Relaxed structures: TiTaAl4

One point defect at a time was put into TiTaAl4: Al vacancy (site 2 of 4); H interstitial. The perfect cell has 36 atoms. Its lattice was held, and the atoms relaxed.

A neutral H interstitial in TiTaAl4 (Amm2), 36-atom cell, relaxed in PBE:
{"group": "Imm2", "cell": {"a": 8.004, "b": 11.796, "c": 12.248}, "sites": [["Al", "2a", 0, 0, 0.5039], ["Al", "2b", 0, 0.5, 0.0006], ["Al", "4c", 0.2408, 0.5, 0.8296], ["Al", "4c", 0.2492, 0.5, 0.4969], ["Al", "4c", 0.2494, 0.5, 0.176], ["Al", "4d", 0, 0.1674, 0.9975], ["Al", "4d", 0, 0.3333, 0.4989], ["Al", "8e", 0.2491, 0.3328, 0.3278], ["Al", "8e", 0.2497, 0.1664, 0.175], ["Al", "8e", 0.2499, 0.1665, 0.4992], ["H", "2a", 0, 0, 0.3052], ["Ta", "2a", 0, 0, 0.1503], ["Ta", "2b", 0, 0.5, 0.6546], ["Ta", "4d", 0, 0.1678, 0.6562], ["Ta", "4d", 0, 0.3324, 0.1552], ["Ti", "2a", 0, 0, 0.8448], ["Ti", "2b", 0, 0.5, 0.345], ["Ti", "4d", 0, 0.1644, 0.3469], ["Ti", "4d", 0, 0.333, 0.8456]]}
